Crystal record: FeInO4 (P21/c)

FeInO4 was modelled from RuInO4 (P21/c) by replacing Ru by Fe.

How was it computed?
We optimised the atoms and lattice with plane-wave r2SCAN in VASP, keeping the symmetry. For comparison we relaxed it with PBEsol (VASP) and the machine-learned potential MACE-MPA-0.

Computing times, on virtual CPUs of a shared Intel Xeon server
Method | k-points | One run
r2SCAN (VASP) | 6×6×6 | not given
PBEsol (VASP) | 6×6×6 | not given
HSE06 (VASP) | 3×4×3 | not given
MACE-MPA-0 | n/a | under 1 s on 1 CPU
PBEsol+DMFT (w2dynamics) | 8×8×6 | 18 min on 8 CPUs
One run is the wall time to compute the 12-atom cell from scratch, at fixed geometry with those k-points, plus any analysis of its bands, orbitals and charges, which differs between methods. DMFT's k-points and times are for primitive cells, which can have fewer atoms, and one run covers its bands and all the iterations of its loop.

r2SCAN tends to overstate a metal's moments. r2SCAN often misses the gap of magnetic compounds like this one. The density of states is a broadened average over interpolated bands, and can be 20% or more from the value at the Fermi level itself. Bulk FeInO4 was computed with parallel spins. At its relaxed geometry under PBEsol, one antiparallel start ends within 15 meV per magnetic atom, so the true order is left open.

Where are the atoms?
The crystal is monoclinic (P21/c). Its primitive cell in fractional coordinates:
a, b, c = 5.464, 4.691, 5.395 Å; α, β, γ = 90°, 109.81°, 90°
O 0.1798 0.1505 0.3902
O 0.8202 0.8495 0.6098
O 0.8202 0.6505 0.1098
O 0.1798 0.3495 0.8902
O 0.3747 0.7235 0.6956
O 0.6253 0.2765 0.3044
O 0.6253 0.2235 0.8044
O 0.3747 0.7765 0.1956
Fe 0.5 0 0.5
Fe 0.5 0.5 0
In 0 0 0
In 0 0.5 0.5

What is known of its stability?
At 0 K, MACE-MPA-0 finds no imaginary vibration in a supercell of 24 atoms.

What does the calculation predict?
Property | Method and value
Formation energy (eV/atom) | r2SCAN gives −1.362, PBEsol gives −1.241
Spin moment per atom (μB) | r2SCAN gives 0.50, PBEsol gives 0.50
Volume per atom (Å³) | r2SCAN gives 10.84, PBEsol gives 10.75, MACE-MPA-0 gives 11.78
Bulk modulus (GPa) | MACE-MPA-0 gives 125
Density of states within 0.4 eV of E_F (states/eV per atom) | r2SCAN gives 0.13, PBEsol gives 0.30

It has no band gap in r2SCAN, and the states at the Fermi level are mainly O p and Fe d. Dynamical mean-field theory (PBEsol+DMFT in w2dynamics; U = 7.2 eV and J = 0.82 eV on Fe d; a static U of 8 eV on O p) describes the paramagnet at 600 K. Such results depend on U and J, and a gap is typically 0.6 eV off. The paramagnet is an insulator, whose states are 19% Fe d just below the gap and 67% just above. It has a gap of about 0.9 eV and unscreened d moments of up to 2.9 μB.